Relaxed structures: MgPtSn

Films of MgPtSn with (10-10) faces were cut to different thicknesses. Each has the bulk's composition, and bare surfaces. Indices refer to the conventional cell of the ordered crystal (P-62m). The in-plane lattice was held at the bulk's, and all atoms relaxed.

MgPtSn (P-62m), relaxed in PBEsol:
{"group": "P-62m", "cell": {"a": 7.381, "c": 3.611}, "sites": [["Mg", "3f", 0, 0.3913, 0], ["Pt", "1a", 0, 0, 0], ["Pt", "2d", "1/3", "2/3", 0.5], ["Sn", "3g", 0, 0.7234, 0.5]]}

MgPtSn (P-62m), relaxed in r2SCAN+D3(BJ):
{"group": "P-62m", "cell": {"a": 7.367, "c": 3.6}, "sites": [["Mg", "3f", 0, 0.3906, 0], ["Pt", "1a", 0, 0, 0], ["Pt", "2d", "1/3", "2/3", 0.5], ["Sn", "3g", 0, 0.7225, 0.5]]}

The (10-10) surface of MgPtSn (P-62m), 4.3 Å film, relaxed in r2SCAN:
6
Lattice="7.3887 0 0 0 3.6484 0 0 0 15.8488" pbc="T T F"
Sn 5.351 1.824 6.096
Mg 2.241 0 7.257
Pt 0.204 1.824 7.526
Pt 3.898 1.824 8.323
Mg 5.935 0 8.592
Sn 1.656 1.824 9.753

The (10-10) surface of MgPtSn (P-62m), 4.3 Å film, relaxed in r2SCAN+D3(BJ):
6
Lattice="7.3665 0 0 0 3.6006 0 0 0 15.8488" pbc="T T F"
Sn 5.302 1.8 6.107
Mg 2.261 0 7.232
Pt 0.209 1.8 7.486
Pt 3.892 1.8 8.363
Mg 5.945 0 8.617
Sn 1.619 1.8 9.742

The (10-10) surface of MgPtSn (P-62m), 10.7 Å film, relaxed in r2SCAN:
15
Lattice="7.3887 0 0 0 3.6484 0 0 0 22.2875" pbc="T T F"
Sn 6.289 1.824 6.347
Pt 3.732 1.824 7.119
Mg 1.464 0 7.215
Mg 5.18 0 8.595
Pt 7.362 1.824 8.93
Sn 2.632 1.824 9.448
Mg 0.775 0 11.144
Pt 3.754 0 11.144
Sn 5.774 1.824 11.144
Sn 2.632 1.824 12.839
Pt 7.362 1.824 13.358
Mg 5.18 0 13.693
Mg 1.464 0 15.073
Pt 3.732 1.824 15.169
Sn 6.289 1.824 15.94

The (10-10) surface of MgPtSn (P-62m), 10.7 Å film, relaxed in PBEsol:
15
Lattice="7.3808 0 0 0 3.611 0 0 0 22.2875" pbc="T T F"
Sn 6.282 1.806 6.36
Pt 3.728 1.806 7.115
Mg 1.478 0 7.203
Mg 5.173 0 8.608
Pt 7.353 1.806 8.94
Sn 2.627 1.806 9.447
Mg 0.767 0 11.144
Pt 3.743 0 11.144
Sn 5.761 1.806 11.144
Sn 2.627 1.806 12.841
Pt 7.353 1.806 13.348
Mg 5.173 0 13.679
Mg 1.478 0 15.084
Pt 3.728 1.806 15.172
Sn 6.282 1.806 15.927

The (10-10) surface of MgPtSn (P-62m), 10.7 Å film, relaxed in r2SCAN+D3(BJ):
15
Lattice="7.3665 0 0 0 3.6006 0 0 0 22.2875" pbc="T T F"
Sn 6.277 1.8 6.346
Pt 3.72 1.8 7.114
Mg 1.457 0 7.204
Mg 5.167 0 8.605
Pt 7.338 1.8 8.939
Sn 2.62 1.8 9.442
Mg 0.774 0 11.144
Pt 3.736 0 11.144
Sn 5.758 1.8 11.144
Sn 2.62 1.8 12.845
Pt 7.338 1.8 13.348
Mg 5.167 0 13.682
Mg 1.457 0 15.084
Pt 3.72 1.8 15.174
Sn 6.277 1.8 15.941

The (10-10) surface of MgPtSn (P-62m), 17.2 Å film, relaxed in r2SCAN:
24
Lattice="7.3887 0 0 0 3.6484 0 0 0 28.7262" pbc="T T F"
Sn 6.214 1.824 6.338
Pt 3.671 1.824 7.134
Mg 1.407 0 7.245
Mg 5.153 0 8.599
Pt 7.344 1.824 8.884
Sn 2.601 1.824 9.48
Pt 3.753 0 11.131
Sn 5.787 1.824 11.116
Mg 0.827 0 11.25
Sn 2.742 1.824 12.948
Pt 0.043 1.824 13.266
Mg 5.196 0 13.655
Mg 1.502 0 15.071
Pt 3.737 1.824 15.46
Sn 6.436 1.824 15.778
Mg 4.521 0 17.476
Pt 0.059 0 17.595
Sn 2.093 1.824 17.61
Sn 6.296 1.824 19.246
Pt 3.65 1.824 19.842
Mg 1.458 0 20.127
Mg 5.101 0 21.481
Pt 7.366 1.824 21.592
Sn 2.52 1.824 22.388

The (10-10) surface of MgPtSn (P-62m), 17.2 Å film, relaxed in PBEsol:
24
Lattice="7.3808 0 0 0 3.611 0 0 0 28.7262" pbc="T T F"
Sn 6.223 1.806 6.361
Pt 3.684 1.806 7.138
Mg 1.432 0 7.239
Mg 5.154 0 8.621
Pt 7.34 1.806 8.913
Sn 2.603 1.806 9.481
Pt 3.74 0 11.142
Sn 5.769 1.806 11.13
Mg 0.812 0 11.224
Sn 2.726 1.806 12.946
Pt 0.032 1.806 13.27
Mg 5.178 0 13.663
Mg 1.488 0 15.063
Pt 3.723 1.806 15.456
Sn 6.416 1.806 15.78
Mg 4.502 0 17.502
Pt 0.049 0 17.584
Sn 2.078 1.806 17.596
Sn 6.294 1.806 19.246
Pt 3.649 1.806 19.813
Mg 1.463 0 20.105
Mg 5.123 0 21.487
Pt 7.374 1.806 21.588
Sn 2.533 1.806 22.365

The (10-10) surface of MgPtSn (P-62m), 17.2 Å film, relaxed in r2SCAN+D3(BJ):
24
Lattice="7.3665 0 0 0 3.6006 0 0 0 28.7262" pbc="T T F"
Sn 6.215 1.8 6.351
Pt 3.671 1.8 7.141
Mg 1.406 0 7.244
Mg 5.145 0 8.622
Pt 7.322 1.8 8.916
Sn 2.593 1.8 9.48
Pt 3.734 0 11.142
Sn 5.768 1.8 11.135
Mg 0.82 0 11.24
Sn 2.724 1.8 12.953
Pt 0.037 1.8 13.273
Mg 5.17 0 13.66
Mg 1.487 0 15.067
Pt 3.72 1.8 15.453
Sn 6.407 1.8 15.773
Mg 4.503 0 17.487
Pt 0.051 0 17.584
Sn 2.085 1.8 17.591
Sn 6.276 1.8 19.246
Pt 3.639 1.8 19.81
Mg 1.462 0 20.104
Mg 5.089 0 21.482
Pt 7.354 1.8 21.585
Sn 2.532 1.8 22.376
